Crystal record: SrZnSn2O6 (P4/mmm)

This crystal was built from SrCaSn2O6 (P4/mmm; itself made from SrSnO3 by substitution) by replacing Ca by Zn.

How was it computed?
We optimised the atoms and lattice with plane-wave PBE in our DFT code, keeping the symmetry. We then ran the hybrid HSE06@PBE (GPAW) on the result. For comparison we relaxed it with the machine-learned potential SevenNet-0 and r2SCAN (our DFT code).

Computing times, on virtual CPUs of a shared Intel Xeon (Granite Rapids) server
Method | k-points | One run
PBE (our DFT code) | 6×6×3 | 17 s on 1 CPU
r2SCAN (our DFT code) | 6×6×3 | 26 s on 1 CPU
HSE06@PBE (GPAW) | 3×3×2 | not given
SevenNet-0 | n/a | under 1 s on 1 CPU
One run is the wall time to compute the 10-atom cell from scratch, at fixed geometry with those k-points, plus any analysis of its bands, orbitals and charges, which differs between methods.

A machine-learned potential finds that this structure, once disturbed, distorts and gains at least 307 meV per atom. The HSE06@PBE k-mesh misses a band edge, which was reached by a step of 0.16 eV along the PBE bands.

Where are the atoms?
Tetragonal, P4/mmm (No. 123), with a = 4.069 Å, c = 8.112 Å
O 4i (0, 1/2, 0.245), 1a (0, 0, 0), 1b (0, 0, 1/2)
Zn 1c (1/2, 1/2, 0)
Sr 1d (1/2, 1/2, 1/2)
Sn 2g (0, 0, 0.246)

Sn has 6 O at 1.99 to 2.06 Å.

What does the calculation predict?
Property | PBE | HSE06@PBE | SevenNet-0 | r2SCAN
Band gap (eV) | 0.35 | 1.73 | n/a | 0.98
Formation energy (eV/atom) | −1.483 | n/a | −1.549 | −1.733
Volume per atom (Å³) | 13.43 | n/a | 13.48 | 12.95
Harmonic-mean electron mass (m_e) | 0.214 | n/a | n/a | 0.315
Highest TO phonon at Γ (cm⁻¹) | 803 | n/a | 775 | 863

In PBE the gap is indirect; the valence edge is mainly O p; the conduction edge is mainly Zn s and O p.

What is known of its stability?
At 0 K, PBE finds it unstable, with imaginary vibration at the zone centre (down to 208i cm⁻¹).